Relaxed structures: Co2AlSi2

In Co2AlSi2, one Al atom in 9 was replaced by Zn, Ge or Sn. All runs used one cell of 45 atoms, in which the atoms and the lattice relaxed.

Co2AlSi2 (P-3m1), relaxed in r2SCAN+SOC:
{"group": "P-3m1", "cell": {"a": 3.894, "c": 4.582}, "sites": [["Al", "1a", 0, 0, 0], ["Co", "2d", "1/3", "2/3", 0.1617], ["Si", "2d", "1/3", "2/3", 0.6518]]}

Co2AlSi2 (P-3m1), relaxed in HSE12:
{"group": "P-3m1", "cell": {"a": 3.868, "c": 4.538}, "sites": [["Al", "1a", 0, 0, 0], ["Co", "2d", "1/3", "2/3", 0.1603], ["Si", "2d", "1/3", "2/3", 0.6514]]}

Zn substituting for Al in Co2AlSi2 (P-3m1), 1 in 9, relaxed in r2SCAN:
{"group": "R-3m", "cell": {"a": 11.684, "c": 13.75}, "sites": [["Al", "6c", 0, 0, 0.3337], ["Al", "18f", 0, 0.3337, 0], ["Co", "18h", 0.1101, 0.555, 0.7207], ["Co", "18h", 0.1109, 0.2217, 0.7208], ["Co", "18h", 0.1109, 0.2218, 0.3872], ["Si", "18h", 0.1103, 0.5551, 0.2173], ["Si", "18h", 0.1107, 0.5554, 0.5507], ["Si", "18h", 0.1108, 0.5554, 0.884], ["Zn", "3a", 0, 0, 0]]}

Zn substituting for Al in Co2AlSi2 (P-3m1), 1 in 9, relaxed in PBEsol:
{"group": "R-3m", "cell": {"a": 11.687, "c": 13.745}, "sites": [["Al", "6c", 0, 0, 0.3336], ["Al", "18f", 0, 0.3337, 0], ["Co", "18h", 0.1101, 0.555, 0.7207], ["Co", "18h", 0.1109, 0.2217, 0.7207], ["Co", "18h", 0.1109, 0.2218, 0.3872], ["Si", "18h", 0.1103, 0.5552, 0.2174], ["Si", "18h", 0.1108, 0.5554, 0.884], ["Si", "18h", 0.1111, 0.5556, 0.5508], ["Zn", "3a", 0, 0, 0]]}

Zn substituting for Al in Co2AlSi2 (P-3m1), 1 in 9, relaxed in r2SCAN+SOC:
{"group": "R-3m", "cell": {"a": 11.682, "c": 13.753}, "sites": [["Al", "6c", 0, 0, 0.3337], ["Al", "18f", 0, 0.3337, 0], ["Co", "18h", 0.1102, 0.5551, 0.7207], ["Co", "18h", 0.1108, 0.2217, 0.7208], ["Co", "18h", 0.1109, 0.2218, 0.3872], ["Si", "18h", 0.1102, 0.5551, 0.2173], ["Si", "18h", 0.1106, 0.5553, 0.5507], ["Si", "18h", 0.1108, 0.5554, 0.884], ["Zn", "3a", 0, 0, 0]]}

Zn substituting for Al in Co2AlSi2 (P-3m1), 1 in 9, relaxed in HSE12:
{"group": "R-3m", "cell": {"a": 11.607, "c": 13.626}, "sites": [["Al", "6c", 0, 0, 0.3339], ["Al", "18f", 0, 0.334, 0], ["Co", "18h", 0.1089, 0.5544, 0.7205], ["Co", "18h", 0.1107, 0.2214, 0.7206], ["Co", "18h", 0.1108, 0.2217, 0.3867], ["Si", "18h", 0.1102, 0.5551, 0.2172], ["Si", "18h", 0.1105, 0.5552, 0.5508], ["Si", "18h", 0.1109, 0.5554, 0.8839], ["Zn", "3a", 0, 0, 0]]}

Zn substituting for Al in Co2AlSi2 (P-3m1), 1 in 9, relaxed in HSE06:
{"group": "R-3m", "cell": {"a": 11.644, "c": 13.668}, "sites": [["Al", "6c", 0, 0, 0.3338], ["Al", "18f", 0, 0.3339, 0], ["Co", "18h", 0.1089, 0.5545, 0.7206], ["Co", "18h", 0.1107, 0.2215, 0.7207], ["Co", "18h", 0.1109, 0.2217, 0.3869], ["Si", "18h", 0.1103, 0.5551, 0.2172], ["Si", "18h", 0.1106, 0.5553, 0.5508], ["Si", "18h", 0.1109, 0.5554, 0.8839], ["Zn", "3a", 0, 0, 0]]}

Ge substituting for Al in Co2AlSi2 (P-3m1), 1 in 9, relaxed in r2SCAN:
{"group": "R-3m", "cell": {"a": 11.68, "c": 13.764}, "sites": [["Al", "6c", 0, 0, 0.3341], ["Al", "18f", 0, 0.3329, 0], ["Co", "18h", 0.1092, 0.2184, 0.0542], ["Co", "18h", 0.1106, 0.5553, 0.3864], ["Co", "18h", 0.1108, 0.5554, 0.0542], ["Ge", "3a", 0, 0, 0], ["Si", "18h", 0.1077, 0.5539, 0.5492], ["Si", "18h", 0.1109, 0.5555, 0.8844], ["Si", "18h", 0.1111, 0.2222, 0.5504]]}

Ge substituting for Al in Co2AlSi2 (P-3m1), 1 in 9, relaxed in PBEsol:
{"group": "R-3m", "cell": {"a": 11.685, "c": 13.757}, "sites": [["Al", "6c", 0, 0, 0.3342], ["Al", "18f", 0, 0.3329, 0], ["Co", "18h", 0.1092, 0.2184, 0.054], ["Co", "18h", 0.1106, 0.5553, 0.3863], ["Co", "18h", 0.1107, 0.5554, 0.0541], ["Ge", "3a", 0, 0, 0], ["Si", "18h", 0.1079, 0.5539, 0.5493], ["Si", "18h", 0.111, 0.5555, 0.8845], ["Si", "18h", 0.1111, 0.5555, 0.2172]]}

Ge substituting for Al in Co2AlSi2 (P-3m1), 1 in 9, relaxed in r2SCAN+SOC:
{"group": "R-3m", "cell": {"a": 11.681, "c": 13.763}, "sites": [["Al", "6c", 0, 0, 0.3341], ["Al", "18f", 0, 0.3329, 0], ["Co", "18h", 0.1092, 0.2185, 0.0542], ["Co", "18h", 0.1106, 0.5553, 0.3864], ["Co", "18h", 0.1108, 0.5554, 0.0542], ["Ge", "3a", 0, 0, 0], ["Si", "18h", 0.1077, 0.5539, 0.5492], ["Si", "18h", 0.1109, 0.5555, 0.8844], ["Si", "18h", 0.1111, 0.2222, 0.5504]]}

Ge substituting for Al in Co2AlSi2 (P-3m1), 1 in 9, relaxed in HSE12:
{"group": "R-3m", "cell": {"a": 11.6, "c": 13.634}, "sites": [["Al", "6c", 0, 0, 0.334], ["Al", "18f", 0, 0.3331, 0], ["Co", "18h", 0.1091, 0.2182, 0.0539], ["Co", "18h", 0.1101, 0.555, 0.3858], ["Co", "18h", 0.1109, 0.5555, 0.0537], ["Ge", "3a", 0, 0, 0], ["Si", "18h", 0.1082, 0.5541, 0.549], ["Si", "18h", 0.1106, 0.5553, 0.8845], ["Si", "18h", 0.111, 0.222, 0.5503]]}

Ge substituting for Al in Co2AlSi2 (P-3m1), 1 in 9, relaxed in HSE06:
{"group": "R-3m", "cell": {"a": 11.637, "c": 13.677}, "sites": [["Al", "6c", 0, 0, 0.334], ["Al", "18f", 0, 0.333, 0], ["Co", "18h", 0.1091, 0.2183, 0.054], ["Co", "18h", 0.1102, 0.5551, 0.386], ["Co", "18h", 0.1108, 0.5554, 0.0539], ["Ge", "3a", 0, 0, 0], ["Si", "18h", 0.1081, 0.554, 0.5491], ["Si", "18h", 0.1107, 0.5554, 0.8845], ["Si", "18h", 0.111, 0.2221, 0.5503]]}

Sn substituting for Al in Co2AlSi2 (P-3m1), 1 in 9, relaxed in r2SCAN:
{"group": "R-3m", "cell": {"a": 11.767, "c": 13.757}, "sites": [["Al", "6c", 0, 0, 0.3326], ["Al", "18f", 0, 0.3349, 0], ["Co", "18h", 0.1054, 0.5527, 0.7213], ["Co", "18h", 0.1107, 0.2214, 0.3868], ["Co", "18h", 0.1109, 0.2218, 0.7207], ["Si", "18h", 0.1044, 0.5522, 0.5497], ["Si", "18h", 0.1102, 0.2204, 0.5504], ["Si", "18h", 0.1104, 0.5552, 0.8843], ["Sn", "3a", 0, 0, 0]]}

Sn substituting for Al in Co2AlSi2 (P-3m1), 1 in 9, relaxed in PBEsol:
{"group": "R-3m", "cell": {"a": 11.772, "c": 13.746}, "sites": [["Al", "6c", 0, 0, 0.3326], ["Al", "18f", 0, 0.3349, 0], ["Co", "18h", 0.1053, 0.5526, 0.7211], ["Co", "18h", 0.1107, 0.2214, 0.3867], ["Co", "18h", 0.1109, 0.2218, 0.7206], ["Si", "18h", 0.1045, 0.5523, 0.5499], ["Si", "18h", 0.1102, 0.2204, 0.5504], ["Si", "18h", 0.1105, 0.5552, 0.8843], ["Sn", "3a", 0, 0, 0]]}

Sn substituting for Al in Co2AlSi2 (P-3m1), 1 in 9, relaxed in r2SCAN+SOC:
{"group": "R-3m", "cell": {"a": 11.767, "c": 13.756}, "sites": [["Al", "6c", 0, 0, 0.3326], ["Al", "18f", 0, 0.3349, 0], ["Co", "18h", 0.1054, 0.5527, 0.7213], ["Co", "18h", 0.1107, 0.2214, 0.3868], ["Co", "18h", 0.1109, 0.2218, 0.7207], ["Si", "18h", 0.1044, 0.5522, 0.5497], ["Si", "18h", 0.1102, 0.2204, 0.5504], ["Si", "18h", 0.1104, 0.5552, 0.8843], ["Sn", "3a", 0, 0, 0]]}

Sn substituting for Al in Co2AlSi2 (P-3m1), 1 in 9, relaxed in HSE12:
{"group": "R-3m", "cell": {"a": 11.69, "c": 13.618}, "sites": [["Al", "6c", 0, 0, 0.3325], ["Al", "18f", 0, 0.3351, 0], ["Co", "18h", 0.1054, 0.5527, 0.7207], ["Co", "18h", 0.1106, 0.2212, 0.3862], ["Co", "18h", 0.111, 0.2221, 0.7204], ["Si", "18h", 0.1045, 0.5522, 0.5496], ["Si", "18h", 0.1102, 0.2204, 0.5503], ["Si", "18h", 0.1104, 0.5552, 0.8841], ["Sn", "3a", 0, 0, 0]]}

Sn substituting for Al in Co2AlSi2 (P-3m1), 1 in 9, relaxed in HSE06:
{"group": "R-3m", "cell": {"a": 11.727, "c": 13.661}, "sites": [["Al", "6c", 0, 0, 0.3326], ["Al", "18f", 0, 0.3351, 0], ["Co", "18h", 0.1053, 0.5526, 0.7208], ["Co", "18h", 0.1106, 0.2213, 0.3864], ["Co", "18h", 0.111, 0.222, 0.7205], ["Si", "18h", 0.1044, 0.5522, 0.5497], ["Si", "18h", 0.1102, 0.2204, 0.5503], ["Si", "18h", 0.1104, 0.5552, 0.8842], ["Sn", "3a", 0, 0, 0]]}
